Relaxed structures: Pb4SSe2Te

Biaxial strain was applied to Pb4SSe2Te in the (100) plane. Positive strain is tensile. Indices refer to the conventional cell of the ordered crystal (Cm). The atoms and the rest of the lattice relaxed, so that the only stress is the imposed one.

Pb4SSe2Te (Cm), -1.5% biaxial strain in the (100) plane, relaxed in PBEsol (VASP):
{"group": "Cm", "cell": {"a": 14.621, "b": 4.275, "c": 7.392, "beta": 99.61}, "sites": [["Pb", "2a", 0.2508, 0.5, 0.2684], ["Pb", "2a", 0.2615, 0, 0.7358], ["Pb", "2a", 0.4917, 0.5, 0.0004], ["Pb", "2a", 0.4949, 0, 0.4943], ["S", "2a", 0.3825, 0.5, 0.628], ["Se", "2a", 0.1213, 0, 0.3742], ["Se", "2a", 0.368, 0, 0.1231], ["Te", "2a", 0.1293, 0.5, 0.8759]]}

Pb4SSe2Te (Cm), -0.75% biaxial strain in the (100) plane, relaxed in PBEsol (VASP):
{"group": "Cm", "cell": {"a": 14.508, "b": 4.307, "c": 7.449, "beta": 99.77}, "sites": [["Pb", "2a", 0.2512, 0.5, 0.2683], ["Pb", "2a", 0.2614, 0, 0.7358], ["Pb", "2a", 0.4916, 0.5, 0.0002], ["Pb", "2a", 0.4949, 0, 0.4944], ["S", "2a", 0.382, 0.5, 0.6276], ["Se", "2a", 0.1214, 0, 0.3743], ["Se", "2a", 0.3683, 0, 0.1233], ["Te", "2a", 0.1292, 0.5, 0.876]]}

Pb4SSe2Te (Cm), +0.75% biaxial strain in the (100) plane, relaxed in PBEsol (VASP):
{"group": "Cm", "cell": {"a": 14.283, "b": 4.372, "c": 7.561, "beta": 100.1}, "sites": [["Pb", "2a", 0.0052, 0.5, 0.5056], ["Pb", "2a", 0.0085, 0, 0.0001], ["Pb", "2a", 0.2389, 0.5, 0.2642], ["Pb", "2a", 0.2482, 0, 0.7317], ["S", "2a", 0.1188, 0, 0.3732], ["Se", "2a", 0.1312, 0.5, 0.876], ["Se", "2a", 0.3783, 0.5, 0.6253], ["Te", "2a", 0.371, 0, 0.1238]]}

Pb4SSe2Te (Cm), +1.5% biaxial strain in the (100) plane, relaxed in PBEsol (VASP):
{"group": "Cm", "cell": {"a": 14.171, "b": 4.405, "c": 7.617, "beta": 100.26}, "sites": [["Pb", "2a", 0.0052, 0.5, 0.5057], ["Pb", "2a", 0.0086, 0, 0.0004], ["Pb", "2a", 0.239, 0.5, 0.2644], ["Pb", "2a", 0.2478, 0, 0.7318], ["S", "2a", 0.1192, 0, 0.3734], ["Se", "2a", 0.1309, 0.5, 0.8756], ["Se", "2a", 0.3782, 0.5, 0.6249], ["Te", "2a", 0.371, 0, 0.1237]]}

Pb4SSe2Te (Cm), +1.5% biaxial strain in the (100) plane, other dimensions held, relaxed in PBEsol (VASP):
{"group": "Cm", "cell": {"a": 14.402, "b": 4.405, "c": 7.617, "beta": 100.08}, "sites": [["Pb", "2a", 0.005, 0.5, 0.5058], ["Pb", "2a", 0.0088, 0, 0.0012], ["Pb", "2a", 0.2392, 0.5, 0.2643], ["Pb", "2a", 0.2483, 0, 0.7328], ["S", "2a", 0.1192, 0, 0.3727], ["Se", "2a", 0.1306, 0.5, 0.8752], ["Se", "2a", 0.3779, 0.5, 0.6245], ["Te", "2a", 0.3711, 0, 0.1235]]}
